Crystal record: V2MnRu2Ir (I4/mmm)

V2MnRu2Ir was modelled from V2MnRu3 (P4/mmm) by replacing 33.3% of the Ru by Ir in an ordered pattern.

How was it computed?
Structure relaxed by PBEsol in our DFT code. Relaxed separately: the hybrid HSE06 (our DFT code), the machine-learned potential PET-OMat-S and r2SCAN (our DFT code).

Computing times, on virtual CPUs of a shared AMD EPYC server
Method | k-points | One run
PBEsol (our DFT code) | 7×7×7 | 91 s on 1 CPU
r2SCAN (our DFT code) | 7×7×7 | 90 s on 1 CPU
MGGAC (VASP) | 7×7×7 | not given
HSE06 (our DFT code) | 7×7×7 | 67 s on 16 CPUs
PET-OMat-S | n/a | under 1 s on 1 CPU
PBEsol+DMFT (w2dynamics) | 8×8×8 | not given
One run is the wall time to compute the 12-atom cell from scratch, at fixed geometry with those k-points, plus any analysis of its bands, orbitals and charges, which differs between methods. DMFT's k-points and times are for primitive cells, which can have fewer atoms, and one run covers its bands and all the iterations of its loop.

PBEsol: This metal's shear constants change too much with the k-mesh or smearing to give. The formation energy's elemental references include antiferromagnetic fcc Mn. HSE06 tends to make a metal's bands too wide and its moments too large, so a GGA is often nearer to measurement. The density of states is a broadened average over interpolated bands, and can be 20% or more from the value at the Fermi level itself. Bulk V2MnRu2Ir was computed with parallel spins. At its relaxed geometry under PBEsol, the lower of two antiparallel starts ends about 65 meV per magnetic atom lower, so the moment, gap and stability given are not the ground state's.

What does the calculation predict?
Property | PBEsol | HSE06 | PET-OMat-S | r2SCAN
Formation energy (eV/atom) | −0.194 | −0.502 | −0.231 | −0.390
Spin moment per atom (μB) | 0.81 | 1.01 | n/a | 0.91
Volume per atom (Å³) | 13.30 | 13.81 | 13.90 | 13.68
Bulk modulus (GPa) | 251 | n/a | 210 | 230
Density of states within 0.4 eV of E_F (states/eV per atom) | 1.09 | 0.34 | n/a | 0.78

It has no band gap in PBEsol, and the states at the Fermi level are mainly V d and Ru d. It has none in HSE06 either. The hybrid HISS in our DFT code has no result, as its electronic state failed the program's own checks. Dynamical mean-field theory (PBEsol+DMFT in w2dynamics; U = 6 eV and J = 0.76 eV on Mn d; U = 4.7 eV and J = 0.62 eV on Ru d; U = 4.9 eV and J = 0.64 eV on V d) describes the paramagnet at 600 K. Such results depend on U and J. The paramagnet is a metal whose carriers scatter off the localised d electrons of Mn, so no mass enhancement is given. It has unscreened d moments of up to 3.7 μB.

What is known of its stability?
At 0 K, PBEsol finds no imaginary vibration at the zone centre.

Where are the atoms?
Tetragonal, I4/mmm (No. 139), with a = 4.242 Å, c = 17.741 Å
V 8g (0, 1/2, 0.0840)
Mn 4d (0, 1/2, 1/4)
Ru 2b (0, 0, 1/2), 2a (0, 0, 0), 4e (0, 0, 0.3369)
Ir 4e (0, 0, 0.1643)